Relaxed structures: CsKCd2Sb2

Films of CsKCd2Sb2 with (11-20) faces were cut to different thicknesses. Each has the bulk's composition, and bare surfaces. Indices refer to the conventional cell of the ordered crystal (P-3m1). The in-plane lattice was held at the bulk's, and all atoms relaxed.

CsKCd2Sb2 (P-3m1), relaxed in PBEsol:
{"group": "P-3m1", "cell": {"a": 4.805, "c": 10.894}, "sites": [["Cd", "2d", "1/3", "2/3", 0.275], ["Cs", "1a", 0, 0, 0], ["K", "1b", 0, 0, 0.5], ["Sb", "2d", "1/3", "2/3", 0.7354]]}

CsKCd2Sb2 (P-3m1), relaxed in r2SCAN+SOC:
{"group": "P-3m1", "cell": {"a": 4.85, "c": 11.075}, "sites": [["Cd", "2d", "1/3", "2/3", 0.275], ["Cs", "1a", 0, 0, 0], ["K", "1b", 0, 0, 0.5], ["Sb", "2d", "1/3", "2/3", 0.7328]]}

CsKCd2Sb2 (P-3m1), relaxed in HSE06:
{"group": "P-3m1", "cell": {"a": 4.853, "c": 11.206}, "sites": [["Cd", "2d", "1/3", "2/3", 0.2734], ["Cs", "1a", 0, 0, 0], ["K", "1b", 0, 0, 0.5], ["Sb", "2d", "1/3", "2/3", 0.7342]]}

The (11-20) surface of CsKCd2Sb2 (P-3m1), 4.8 Å film, relaxed in r2SCAN:
12
Lattice="11.0792 0 0 0 8.402 0 0 0 15.4025" pbc="T T F"
K 5.54 4.201 5.137
Sb 3.521 1.419 6.396
Sb 7.558 6.983 6.396
Cd 6.548 1.133 6.981
Cd 4.532 7.269 6.981
Cs 0 4.201 7.456
Cs 0 0 7.946
Cd 4.532 3.068 8.421
Cd 6.548 5.334 8.421
Sb 7.558 2.782 9.006
Sb 3.521 5.62 9.006
K 5.54 0 10.265

The (11-20) surface of CsKCd2Sb2 (P-3m1), 4.8 Å film, relaxed in PBEsol:
12
Lattice="10.8935 0 0 0 8.3224 0 0 0 15.4025" pbc="T T F"
K 5.447 4.161 5.182
Sb 3.436 1.39 6.415
Sb 7.457 6.932 6.415
Cd 6.425 1.141 6.976
Cd 4.468 7.182 6.976
Cs 0 4.161 7.463
Cs 0 0 7.94
Cd 4.468 3.02 8.426
Cd 6.425 5.302 8.426
Sb 7.457 2.771 8.988
Sb 3.436 5.551 8.988
K 5.447 0 10.221

The (11-20) surface of CsKCd2Sb2 (P-3m1), 4.8 Å film, relaxed in r2SCAN+SOC:
12
Lattice="11.0759 0 0 0 8.3996 0 0 0 15.4025" pbc="T T F"
K 5.538 4.2 5.138
Sb 3.519 1.417 6.396
Sb 7.557 6.983 6.396
Cd 6.544 1.134 6.981
Cd 4.532 7.265 6.981
Cs 0 4.2 7.458
Cs 0 0 7.945
Cd 4.532 3.066 8.422
Cd 6.544 5.334 8.422
Sb 7.557 2.783 9.006
Sb 3.519 5.617 9.006
K 5.538 0 10.264

The (11-20) surface of CsKCd2Sb2 (P-3m1), 7.2 Å film, relaxed in r2SCAN:
18
Lattice="11.0792 0 0 0 8.402 0 0 0 17.8049" pbc="T T F"
Sb 3.002 1.651 6.248
Cs 0 4.201 6.177
Sb 8.077 6.751 6.248
K 5.54 4.201 6.606
Cd 8.101 0.899 7.049
Cd 2.978 7.502 7.049
Cs 0 0 8.902
K 5.54 0 8.902
Cd 2.931 2.433 8.902
Sb 8.25 2.962 8.902
Sb 2.829 5.44 8.902
Cd 8.148 5.969 8.902
Cd 8.101 0.899 10.756
Cd 2.978 7.502 10.756
K 5.54 4.201 11.199
Sb 3.002 1.651 11.557
Cs 0 4.201 11.628
Sb 8.077 6.751 11.557

The (11-20) surface of CsKCd2Sb2 (P-3m1), 7.2 Å film, relaxed in PBEsol:
18
Lattice="10.8935 0 0 0 8.3224 0 0 0 17.8049" pbc="T T F"
Sb 2.943 1.645 6.261
Cs 0 4.161 6.253
Sb 7.95 6.677 6.261
K 5.447 4.161 6.648
Cd 7.975 0.896 7.063
Cd 2.919 7.427 7.063
Cs 0 0 8.902
K 5.447 0 8.902
Cd 2.876 2.405 8.902
Sb 8.156 2.955 8.902
Sb 2.738 5.368 8.902
Cd 8.018 5.917 8.902
Cd 7.975 0.896 10.742
Cd 2.919 7.427 10.742
K 5.447 4.161 11.157
Sb 2.943 1.645 11.544
Sb 7.95 6.677 11.544
Cs 0 4.161 11.552

The (11-20) surface of CsKCd2Sb2 (P-3m1), 7.2 Å film, relaxed in r2SCAN+SOC:
18
Lattice="11.0759 0 0 0 8.3996 0 0 0 17.8049" pbc="T T F"
Sb 3.001 1.651 6.248
Cs 0 4.2 6.179
Sb 8.074 6.749 6.248
K 5.538 4.2 6.606
Cd 8.099 0.901 7.048
Cd 2.977 7.498 7.048
Cs 0 0 8.902
K 5.538 0 8.902
Cd 2.929 2.431 8.902
Sb 8.247 2.962 8.902
Sb 2.828 5.438 8.902
Cd 8.146 5.969 8.902
Cd 8.099 0.901 10.757
Cd 2.977 7.498 10.757
K 5.538 4.2 11.199
Sb 3.001 1.651 11.557
Cs 0 4.2 11.626
Sb 8.074 6.749 11.557

The (11-20) surface of CsKCd2Sb2 (P-3m1), 7.2 Å film, relaxed in HSE06:
18
Lattice="11.2063 0 0 0 8.4063 0 0 0 17.8049" pbc="T T F"
Sb 3.017 1.7 6.242
Cs 0 4.203 6.191
Sb 8.19 6.707 6.242
K 5.603 4.203 6.608
Cd 8.207 0.857 7.035
Cd 3 7.549 7.035
Cs 0 0 8.902
K 5.603 0 8.902
Cd 2.954 2.465 8.902
Sb 8.335 2.911 8.902
Sb 2.872 5.495 8.902
Cd 8.252 5.941 8.902
Cd 8.207 0.857 10.77
Cd 3 7.549 10.77
K 5.603 4.203 11.197
Sb 3.017 1.7 11.563
Cs 0 4.203 11.614
Sb 8.19 6.707 11.563

The (11-20) surface of CsKCd2Sb2 (P-3m1), 9.6 Å film, relaxed in r2SCAN:
24
Lattice="11.0792 0 0 0 8.402 0 0 0 20.2074" pbc="T T F"
Cs 0 4.201 6.13
Sb 3.039 1.667 6.237
Sb 8.041 6.735 6.237
K 5.54 4.201 6.501
Cd 7.956 0.858 7.062
Cd 3.123 7.544 7.062
Cd 2.952 2.631 8.812
Cd 8.127 5.771 8.812
Cs 0 0 8.896
Sb 8.217 2.878 8.876
Sb 2.862 5.524 8.876
K 5.54 0 9.259
K 5.54 4.201 10.948
Sb 2.862 1.323 11.332
Cs 0 4.201 11.311
Sb 8.217 7.079 11.332
Cd 8.127 1.57 11.395
Cd 2.952 6.832 11.395
Cd 3.123 3.343 13.145
Cd 7.956 5.059 13.145
K 5.54 0 13.706
Sb 8.041 2.534 13.971
Sb 3.039 5.868 13.971
Cs 0 0 14.078

The (11-20) surface of CsKCd2Sb2 (P-3m1), 9.6 Å film, relaxed in PBEsol:
24
Lattice="10.8935 0 0 0 8.3224 0 0 0 20.2074" pbc="T T F"
Cs 0 4.161 6.231
Sb 3.001 1.659 6.265
Sb 7.893 6.663 6.265
K 5.447 4.161 6.548
Cd 7.791 0.857 7.086
Cd 3.103 7.466 7.086
Cd 2.896 2.595 8.832
Cd 7.998 5.728 8.832
Cs 0 0 8.882
Sb 8.134 2.864 8.883
Sb 2.759 5.459 8.883
K 5.447 0 9.317
K 5.447 4.161 10.891
Sb 2.759 1.297 11.325
Cs 0 4.161 11.326
Sb 8.134 7.025 11.325
Cd 7.998 1.566 11.375
Cd 2.896 6.756 11.375
Cd 3.103 3.305 13.121
Cd 7.791 5.018 13.121
K 5.447 0 13.659
Sb 7.893 2.502 13.942
Sb 3.001 5.82 13.942
Cs 0 0 13.977

The (11-20) surface of CsKCd2Sb2 (P-3m1), 9.6 Å film, relaxed in r2SCAN+SOC:
24
Lattice="11.0759 0 0 0 8.3996 0 0 0 20.2074" pbc="T T F"
Cs 0 4.2 6.13
Sb 3.036 1.667 6.237
Sb 8.04 6.732 6.237
K 5.538 4.2 6.502
Cd 7.957 0.859 7.061
Cd 3.119 7.54 7.061
Cd 2.951 2.631 8.812
Cd 8.125 5.769 8.812
Cs 0 0 8.898
Sb 8.213 2.877 8.877
Sb 2.862 5.523 8.877
K 5.538 0 9.257
K 5.538 4.2 10.951
Sb 2.862 1.323 11.331
Cs 0 4.2 11.309
Sb 8.213 7.077 11.331
Cd 8.125 1.569 11.395
Cd 2.951 6.831 11.395
Cd 3.119 3.341 13.146
Cd 7.957 5.059 13.146
K 5.538 0 13.705
Sb 8.04 2.533 13.971
Sb 3.036 5.867 13.971
Cs 0 0 14.077

The (11-20) surface of CsKCd2Sb2 (P-3m1), 9.6 Å film, relaxed in HSE06:
24
Lattice="11.2063 0 0 0 8.4063 0 0 0 20.2074" pbc="T T F"
Cs 0 4.203 6.121
Sb 3.036 1.712 6.22
Sb 8.17 6.694 6.22
K 5.603 4.203 6.484
Cd 8.076 0.812 7.06
Cd 3.131 7.594 7.06
Cd 2.971 2.664 8.802
Cd 8.235 5.743 8.802
Cs 0 0 8.935
Sb 8.302 2.838 8.879
Sb 2.904 5.569 8.879
K 5.603 0 9.285
K 5.603 4.203 10.923
Sb 2.904 1.366 11.329
Cs 0 4.203 11.273
Sb 8.302 7.041 11.329
Cd 8.235 1.539 11.406
Cd 2.971 6.867 11.406
Cd 3.131 3.391 13.148
Cd 8.076 5.015 13.148
K 5.603 0 13.723
Sb 8.17 2.491 13.988
Sb 3.036 5.915 13.988
Cs 0 0 14.087
